Relaxed structures: YGe2NbO8

In YGe2NbO8, one Ge atom in 8 (site 1 of 2) was replaced by Al, Si or Ga. All runs used one cell of 48 atoms, in which the atoms and the lattice relaxed.

Al substituting for Ge (site 1 of 2) in YGe2NbO8 (I-4m2), 1 in 8, spin-polarized, relaxed in r2SCAN (VASP):
{"group": "I-42m", "cell": {"a": 9.564, "c": 12.507}, "sites": [["Al", "2b", 0, 0, 0.5], ["Ge", "2a", 0, 0, 0], ["Ge", "4d", 0, 0.5, 0.25], ["Ge", "8i", 0.2499, 0.2499, 0.6246], ["Nb", "8i", 0.246, 0.246, 0.3749], ["O", "8i", 0.1003, 0.1003, 0.9099], ["O", "8i", 0.1028, 0.1028, 0.4121], ["O", "8i", 0.161, 0.161, 0.2252], ["O", "8i", 0.162, 0.162, 0.726], ["O", "16j", 0.0988, 0.3995, 0.3402], ["O", "16j", 0.1611, 0.3382, 0.0232], ["Y", "4c", 0, 0.5, 0], ["Y", "4e", 0, 0, 0.2509]]}

Al substituting for Ge (site 1 of 2) in YGe2NbO8 (I-4m2), 1 in 8, spin-polarized, relaxed in PBEsol (VASP):
{"group": "I-42m", "cell": {"a": 9.544, "c": 12.476}, "sites": [["Al", "2b", 0, 0, 0.5], ["Ge", "2a", 0, 0, 0], ["Ge", "4d", 0, 0.5, 0.25], ["Ge", "8i", 0.25, 0.25, 0.6244], ["Nb", "8i", 0.2462, 0.2462, 0.3747], ["O", "8i", 0.1002, 0.1002, 0.9088], ["O", "8i", 0.1028, 0.1028, 0.411], ["O", "8i", 0.1609, 0.1609, 0.226], ["O", "8i", 0.1621, 0.1621, 0.727], ["O", "16j", 0.0988, 0.3997, 0.3412], ["O", "16j", 0.161, 0.3381, 0.0222], ["Y", "4c", 0, 0.5, 0], ["Y", "4e", 0, 0, 0.2512]]}

Si substituting for Ge (site 1 of 2) in YGe2NbO8 (I-4m2), 1 in 8, relaxed in r2SCAN (VASP):
{"group": "I-42m", "cell": {"a": 9.572, "c": 12.391}, "sites": [["Ge", "2a", 0, 0, 0], ["Ge", "4d", 0, 0.5, 0.25], ["Ge", "8i", 0.2489, 0.2489, 0.1267], ["Nb", "8i", 0.2492, 0.2492, 0.3772], ["O", "8i", 0.0955, 0.0955, 0.4177], ["O", "8i", 0.0997, 0.0997, 0.9089], ["O", "8i", 0.1612, 0.1612, 0.2304], ["O", "8i", 0.1628, 0.1628, 0.7286], ["O", "16j", 0.0981, 0.3989, 0.341], ["O", "16j", 0.1603, 0.3364, 0.0239], ["Si", "2b", 0, 0, 0.5], ["Y", "4c", 0, 0.5, 0], ["Y", "4e", 0, 0, 0.2543]]}

Si substituting for Ge (site 1 of 2) in YGe2NbO8 (I-4m2), 1 in 8, relaxed in PBEsol (VASP):
{"group": "I-42m", "cell": {"a": 9.552, "c": 12.363}, "sites": [["Ge", "2a", 0, 0, 0], ["Ge", "4d", 0, 0.5, 0.25], ["Ge", "8i", 0.2487, 0.2487, 0.1266], ["Nb", "8i", 0.2493, 0.2493, 0.3771], ["O", "8i", 0.0958, 0.0958, 0.4167], ["O", "8i", 0.0995, 0.0995, 0.9077], ["O", "8i", 0.1611, 0.1611, 0.2313], ["O", "8i", 0.1628, 0.1628, 0.7293], ["O", "16j", 0.098, 0.399, 0.342], ["O", "16j", 0.1601, 0.3363, 0.023], ["Si", "2b", 0, 0, 0.5], ["Y", "4c", 0, 0.5, 0], ["Y", "4e", 0, 0, 0.2543]]}

Ga substituting for Ge (site 1 of 2) in YGe2NbO8 (I-4m2), 1 in 8, spin-polarized, relaxed in r2SCAN (VASP):
{"group": "I-42m", "cell": {"a": 9.574, "c": 12.557}, "sites": [["Ga", "2b", 0, 0, 0.5], ["Ge", "2a", 0, 0, 0], ["Ge", "4d", 0, 0.5, 0.25], ["Ge", "8i", 0.2491, 0.2491, 0.6233], ["Nb", "8i", 0.2469, 0.2469, 0.3735], ["O", "8i", 0.1001, 0.1001, 0.9102], ["O", "8i", 0.1051, 0.1051, 0.4066], ["O", "8i", 0.1615, 0.1615, 0.7251], ["O", "8i", 0.1616, 0.1616, 0.223], ["O", "16j", 0.0992, 0.4, 0.8398], ["O", "16j", 0.1608, 0.3378, 0.5224], ["Y", "4c", 0, 0.5, 0], ["Y", "4e", 0, 0, 0.2491]]}

Ga substituting for Ge (site 1 of 2) in YGe2NbO8 (I-4m2), 1 in 8, spin-polarized, relaxed in PBEsol (VASP):
{"group": "I-42m", "cell": {"a": 9.553, "c": 12.519}, "sites": [["Ga", "2b", 0, 0, 0.5], ["Ge", "2a", 0, 0, 0], ["Ge", "4d", 0, 0.5, 0.25], ["Ge", "8i", 0.2491, 0.2491, 0.6233], ["Nb", "8i", 0.247, 0.247, 0.3735], ["O", "8i", 0.1, 0.1, 0.909], ["O", "8i", 0.1046, 0.1046, 0.4058], ["O", "8i", 0.1616, 0.1616, 0.224], ["O", "8i", 0.1616, 0.1616, 0.7263], ["O", "16j", 0.099, 0.4002, 0.8409], ["O", "16j", 0.1608, 0.3378, 0.5214], ["Y", "4c", 0, 0.5, 0], ["Y", "4e", 0, 0, 0.2494]]}
